Orthorhombic VW2NbSi4 from first principles

VW2NbSi4 was derived from TiW2NbSi4 (Pmm2; itself made from TiSi by substitution) by replacing Ti by V.

Our DFT code relaxed the cell in r2SCAN, with our DFT code's soft PAW datasets, plane waves to 500 eV, Gaussian smearing of 0.1 eV. That geometry also served for the hybrid HSE06 (our DFT code). A copy was also relaxed with PBEsol (our DFT code) and the machine-learned potential PET-OMat-S.

Computing times, on virtual CPUs of a shared AMD EPYC server
Method | k-points | One run
r2SCAN (our DFT code) | 13×5×8 | 2 min on 1 CPU
r2SCAN (GPAW) | 13×5×8 | not given
PBEsol (our DFT code) | 13×5×8 | 75 s on 1 CPU
MS1 (VASP) | 13×5×8 | not given
HSE06 (our DFT code) | 11×4×7 | 1.9 min on 4 CPUs
PET-OMat-S | n/a | under 1 s on 1 CPU
One run is the wall time to compute the 8-atom cell from scratch, at fixed geometry with those k-points, plus any analysis of its bands, orbitals and charges, which differs between methods.

HSE06 tends to make a metal's bands too wide and its moments too large, so a GGA is often nearer to measurement. The density of states is a broadened average over interpolated bands, and can be 20% or more from the value at the Fermi level itself.

data_VW2NbSi4
_symmetry_space_group_name_H-M 'Pmm2'
_symmetry_Int_Tables_number 25
_cell_length_a 3.153
_cell_length_b 7.388
_cell_length_c 5.055
_cell_angle_alpha 90
_cell_angle_beta 90
_cell_angle_gamma 90
loop_
_atom_site_label
_atom_site_fract_x
_atom_site_fract_y
_atom_site_fract_z
Si1 0 0.2393 0.6222
Si2 0.5 0.2459 0.1309
V1 0.5 0 0.4741
Nb1 0.5 0.5 0.4774
W1 0 0.5 0.9734
W2 0 0 0.9748

Property | r2SCAN | HSE06 | PBEsol | PET-OMat-S
Formation energy (eV/atom) | −0.133 | n/a | −0.241 | −0.166
Volume per atom (Å³) | 14.72 | n/a | 14.44 | 14.97
Bulk modulus (GPa) | n/a | n/a | n/a | 183
Density of states at E_F (states/eV per atom) | 0.49 | 0.39 | 0.57 | n/a
Highest phonon at Γ (cm⁻¹) | n/a | n/a | 437 | 427

It has no band gap in r2SCAN, and the states at the Fermi level are mainly W d and V d. It has none in HSE06 either.

At 0 K, PBEsol finds an imaginary vibration in a supercell of 192 atoms, which may only come from too few k-points.